Relaxed structures: PuZn2

In PuZn2, a fraction x of the Zn atoms was replaced by Ga. Every composition used one cell of 6 atoms with 4 of these sites, and the atoms and the lattice relaxed.

Pu2Zn3Ga (R-3m), spin-polarized, relaxed in r2SCAN:
{"group": "R-3m", "cell": {"a": 5.37, "c": 13.665}, "sites": [["Ga", "3b", 0, 0, 0.5], ["Pu", "6c", 0, 0, 0.1297], ["Zn", "9e", 0, 0.5, 0]]}

PuZnGa (Imma), spin-polarized, relaxed in r2SCAN:
{"group": "Imma", "cell": {"a": 5.299, "b": 5.606, "c": 7.722}, "sites": [["Ga", "4a", 0, 0, 0], ["Pu", "4e", 0, 0.25, 0.6354], ["Zn", "4c", 0.25, 0.25, 0.25]]}

Pu2ZnGa3 (R-3m), spin-polarized, relaxed in r2SCAN:
{"group": "R-3m", "cell": {"a": 5.572, "c": 12.923}, "sites": [["Ga", "9d", 0, 0.5, 0.5], ["Pu", "6c", 0, 0, 0.3822], ["Zn", "3a", 0, 0, 0]]}

PuGa2 (Fd-3m), spin-polarized, relaxed in r2SCAN:
{"group": "Fd-3m", "origin": 2, "cell": {"a": 7.77}, "sites": [["Ga", "16d", 0, 0, 0.5], ["Pu", "8a", 0.125, 0.125, 0.125]]}
